Relaxed structures: BaPbS2

Films of BaPbS2 with (11-20) faces were cut to different thicknesses. Each has the bulk's composition, and bare surfaces. Indices refer to the conventional cell of the ordered crystal (R-3m). On the cubic axes of the simpler crystal in which Ba and Pb aren't told apart, (11-20) is of the type {110}. The in-plane lattice was held at the bulk's, and all atoms relaxed.

The (11-20) surface of BaPbS2 (R-3m), 4.3 Å film, relaxed in PBEsol (GPAW):
8
Lattice="7.4847 -0.0002 0 -2.5192 7.087 0 0 0 15.1741" pbc="T T F"
Ba 3.742 0 6.502
Pb -1.26 3.543 6.736
S 1.161 1.682 6.757
S 3.805 5.405 6.757
Pb 0 0 8.438
S 5.064 1.861 8.417
S -0.099 5.225 8.417
Ba 2.483 3.543 8.672

The (11-20) surface of BaPbS2 (R-3m), 6.5 Å film, relaxed in PBEsol (GPAW):
12
Lattice="7.4847 -0.0002 0 -2.5192 7.087 0 0 0 17.3482" pbc="T T F"
Ba 3.742 0 6.456
S 1.118 1.752 6.593
S 3.848 5.335 6.593
Pb -1.26 3.543 6.775
Pb 0 0 8.674
S 5.054 1.783 8.674
Ba 2.483 3.543 8.674
S -0.089 5.304 8.674
Pb -1.26 3.543 10.573
S 1.118 1.752 10.755
S 3.848 5.335 10.755
Ba 3.742 0 10.892

The (11-20) surface of BaPbS2 (R-3m), 8.7 Å film, relaxed in PBEsol (GPAW):
16
Lattice="7.4847 -0.0002 0 -2.5192 7.087 0 0 0 19.5223" pbc="T T F"
Ba 3.742 0 6.332
S 1.159 1.713 6.64
S 3.806 5.373 6.64
Pb -1.26 3.543 6.761
Pb 0 0 8.385
S 5.018 1.763 8.407
S -0.053 5.323 8.407
Ba 2.483 3.543 8.669
Ba 3.742 0 10.853
S 1.207 1.78 11.115
Pb -1.26 3.543 11.138
S 3.759 5.307 11.115
Pb 0 0 12.761
S 5.066 1.83 12.883
S -0.1 5.257 12.883
Ba 2.483 3.543 13.19
